Relaxed structures: Ti5NbIr6

Films of Ti5NbIr6 were cut with (001) or (010) faces. Each has the bulk's composition, and bare surfaces. Indices refer to the conventional cell of the ordered crystal (Immm). The in-plane lattice was held at the bulk's, and all atoms relaxed.

The (001) surface of Ti5NbIr6 (Immm), 12.2 Å film, relaxed in r2SCAN:
24
Lattice="7.0206 0 0 0 4.1852 0 0 0 23.5836" pbc="T T F"
Ti 3.51 0 6.481
Ir 1.887 2.093 6.785
Ir 5.133 2.093 6.785
Ti 0 0 6.869
Nb 0 2.093 8.73
Ti 3.51 2.093 8.681
Ir 1.994 0 8.753
Ir 5.027 0 8.753
Ti 0 0 10.538
Ir 1.905 2.093 10.79
Ir 5.116 2.093 10.79
Ti 3.51 0 10.976
Ti 0 2.093 12.607
Ir 1.605 0 12.794
Ir 5.415 0 12.794
Ti 3.51 2.093 13.045
Ir 1.516 2.093 14.831
Ir 5.504 2.093 14.831
Ti 0 0 14.903
Nb 3.51 0 14.854
Ti 3.51 2.093 16.714
Ir 1.623 0 16.799
Ir 5.398 0 16.799
Ti 0 2.093 17.103

The (001) surface of Ti5NbIr6 (Immm), 12.2 Å film, relaxed in PBEsol:
24
Lattice="6.9926 0 0 0 4.1524 0 0 0 23.5836" pbc="T T F"
Ti 3.496 0 6.512
Ir 1.877 2.076 6.814
Ir 5.116 2.076 6.814
Ti 0 0 6.889
Ti 3.496 2.076 8.705
Ir 1.979 0 8.768
Ir 5.013 0 8.768
Nb 0 2.076 8.75
Ti 0 0 10.553
Ir 1.889 2.076 10.792
Ir 5.104 2.076 10.792
Ti 3.496 0 10.983
Ti 0 2.076 12.6
Ir 1.608 0 12.792
Ir 5.385 0 12.792
Ti 3.496 2.076 13.03
Nb 3.496 0 14.833
Ir 1.517 2.076 14.815
Ir 5.476 2.076 14.815
Ti 0 0 14.878
Ti 3.496 2.076 16.695
Ir 1.619 0 16.769
Ir 5.373 0 16.769
Ti 0 2.076 17.072

The (010) surface of Ti5NbIr6 (Immm), 10.5 Å film, relaxed in r2SCAN:
36
Lattice="12.2402 0 0 0 4.1852 0 0 0 23.1915" pbc="T T F"
Ir 6.12 0 6.669
Ir 3.879 2.093 6.767
Ir 8.361 2.093 6.767
Nb 0 0 8.03
Ti 6.12 2.093 7.984
Ti 3.908 0 8.056
Ti 8.332 0 8.056
Ti 1.781 2.093 8.218
Ti 10.46 2.093 8.218
Ir 6.12 0 9.612
Ir 4.069 2.093 9.736
Ir 8.171 2.093 9.736
Ir 2.038 0 9.961
Ir 10.203 0 9.961
Ir 0 2.093 10.087
Ti 0 0 11.596
Ti 4.36 0 11.596
Ti 7.88 0 11.596
Ti 2.281 2.093 11.596
Nb 6.12 2.093 11.596
Ti 9.959 2.093 11.596
Ir 0 2.093 13.104
Ir 2.038 0 13.231
Ir 10.203 0 13.231
Ir 4.069 2.093 13.455
Ir 8.171 2.093 13.455
Ir 6.12 0 13.58
Ti 1.781 2.093 14.974
Ti 10.46 2.093 14.974
Ti 3.908 0 15.136
Ti 8.332 0 15.136
Nb 0 0 15.161
Ti 6.12 2.093 15.208
Ir 3.879 2.093 16.424
Ir 8.361 2.093 16.424
Ir 6.12 0 16.523

The (010) surface of Ti5NbIr6 (Immm), 10.5 Å film, relaxed in PBEsol:
36
Lattice="12.1665 0 0 0 4.1524 0 0 0 23.1915" pbc="T T F"
Ir 6.083 0 6.69
Ir 3.885 2.076 6.777
Ir 8.282 2.076 6.777
Ti 6.083 2.076 8.015
Nb 0 0 8.071
Ti 3.883 0 8.069
Ti 8.283 0 8.069
Ti 1.778 2.076 8.208
Ti 10.388 2.076 8.208
Ir 6.083 0 9.638
Ir 4.041 2.076 9.751
Ir 8.125 2.076 9.751
Ir 2.022 0 9.96
Ir 10.145 0 9.96
Ir 0 2.076 10.082
Ti 0 0 11.596
Ti 4.314 0 11.596
Ti 7.853 0 11.596
Ti 2.257 2.076 11.596
Nb 6.083 2.076 11.596
Ti 9.909 2.076 11.596
Ir 0 2.076 13.109
Ir 2.022 0 13.231
Ir 10.145 0 13.231
Ir 4.041 2.076 13.441
Ir 8.125 2.076 13.441
Ir 6.083 0 13.554
Ti 1.778 2.076 14.983
Ti 10.388 2.076 14.983
Nb 0 0 15.121
Ti 3.883 0 15.122
Ti 8.283 0 15.122
Ti 6.083 2.076 15.177
Ir 3.885 2.076 16.415
Ir 8.282 2.076 16.415
Ir 6.083 0 16.501
